Relaxed structures: YMnNiGe2

Films of YMnNiGe2 with (100) faces were cut to different thicknesses. Each has the bulk's composition, and bare surfaces. The in-plane lattice was held at the bulk's, and all atoms relaxed.

YMnNiGe2 (I-4m2), spin-polarized, relaxed in r2SCAN:
{"group": "I-4m2", "cell": {"a": 4.026, "c": 10.443}, "sites": [["Ge", "4e", 0, 0, 0.3811], ["Mn", "2c", 0, 0.5, 0.25], ["Ni", "2d", 0, 0.5, 0.75], ["Y", "2a", 0, 0, 0]]}

The (100) surface of YMnNiGe2 (I-4m2), 4.0 Å film, spin-polarized, relaxed in r2SCAN:
10
Lattice="4.0264 0 0 0 10.443 0 0 0 14.9919" pbc="T T F"
Ge 2.013 0.949 5.825
Mn 0 2.52 5.768
Ge 2.013 8.947 6.931
Y 2.013 5.707 7.073
Ni 2.013 2.763 7.384
Ni 0 7.985 7.608
Y 0 0.486 7.919
Ge 0 3.725 8.061
Ge 0 6.17 9.167
Mn 2.013 7.742 9.224

The (100) surface of YMnNiGe2 (I-4m2), 4.0 Å film, spin-polarized, relaxed in PBEsol:
10
Lattice="3.9832 0 0 0 10.1913 0 0 0 14.9919" pbc="T T F"
Ge 1.992 1.025 5.842
Mn 0 2.452 6.037
Ge 1.992 8.735 6.757
Y 1.992 5.493 7.029
Ni 0 7.774 7.446
Ni 1.992 2.678 7.546
Y 0 0.397 7.963
Ge 0 3.639 8.235
Mn 1.992 7.547 8.955
Ge 0 6.121 9.15

The (100) surface of YMnNiGe2 (I-4m2), 6.0 Å film, spin-polarized, relaxed in r2SCAN:
15
Lattice="4.0264 0 0 0 10.443 0 0 0 16.9839" pbc="T T F"
Mn 0 2.639 6.253
Ge 2.013 1.227 6.428
Ge 2.013 9.147 6.355
Y 2.013 5.175 6.663
Ni 0 8.041 6.896
Y 0 0.126 8.492
Ni 2.013 2.572 8.492
Ge 0 3.774 8.492
Ge 0 6.336 8.492
Mn 2.013 7.834 8.492
Ni 0 8.041 10.088
Y 2.013 5.175 10.321
Ge 2.013 1.227 10.556
Ge 2.013 9.147 10.629
Mn 0 2.639 10.731

The (100) surface of YMnNiGe2 (I-4m2), 6.0 Å film, spin-polarized, relaxed in PBEsol:
15
Lattice="3.9832 0 0 0 10.1913 0 0 0 16.9839" pbc="T T F"
Ge 1.992 1.241 6.417
Mn 0 2.56 6.434
Ge 1.992 8.871 6.406
Y 1.992 5.109 6.656
Ni 0 7.782 6.815
Y 0 0.038 8.492
Ni 1.992 2.514 8.492
Ge 0 3.767 8.492
Ge 0 6.251 8.492
Mn 1.992 7.644 8.492
Ni 0 7.782 10.169
Y 1.992 5.109 10.327
Ge 1.992 1.241 10.567
Mn 0 2.56 10.55
Ge 1.992 8.871 10.578

The (100) surface of YMnNiGe2 (I-4m2), 8.0 Å film, spin-polarized, relaxed in r2SCAN:
20
Lattice="4.0264 0 0 0 10.443 0 0 0 18.9758" pbc="T T F"
Mn 0 2.607 6.227
Ge 2.013 1.193 6.34
Ge 2.013 9.045 6.333
Y 2.013 5.409 6.691
Ni 0 7.93 6.867
Ge 0 3.911 8.344
Ni 2.013 2.605 8.409
Y 0 10.441 8.356
Mn 2.013 7.866 8.535
Ge 0 6.429 8.645
Ge 2.013 1.208 10.331
Mn 0 2.645 10.44
Y 2.013 5.22 10.62
Ni 0 7.826 10.566
Ge 2.013 9.133 10.632
Ni 2.013 2.709 12.109
Y 0 0.187 12.285
Ge 0 3.823 12.643
Ge 0 6.415 12.635
Mn 2.013 7.829 12.749

The (100) surface of YMnNiGe2 (I-4m2), 8.0 Å film, spin-polarized, relaxed in PBEsol:
20
Lattice="3.9832 0 0 0 10.1913 0 0 0 18.9758" pbc="T T F"
Ge 1.992 1.15 6.302
Ge 1.992 8.715 6.399
Mn 0 2.488 6.465
Y 1.992 5.441 6.756
Ni 0 7.678 6.92
Ni 1.992 2.59 8.297
Y 0 10.143 8.348
Ge 0 3.873 8.432
Mn 1.992 7.625 8.589
Ge 0 6.348 8.787
Ge 1.992 1.253 10.189
Mn 0 2.53 10.387
Ge 1.992 8.969 10.543
Y 1.992 5.048 10.628
Ni 0 7.686 10.679
Ni 1.992 2.582 12.056
Y 0 0.346 12.22
Mn 1.992 7.584 12.51
Ge 0 3.619 12.577
Ge 0 6.246 12.674
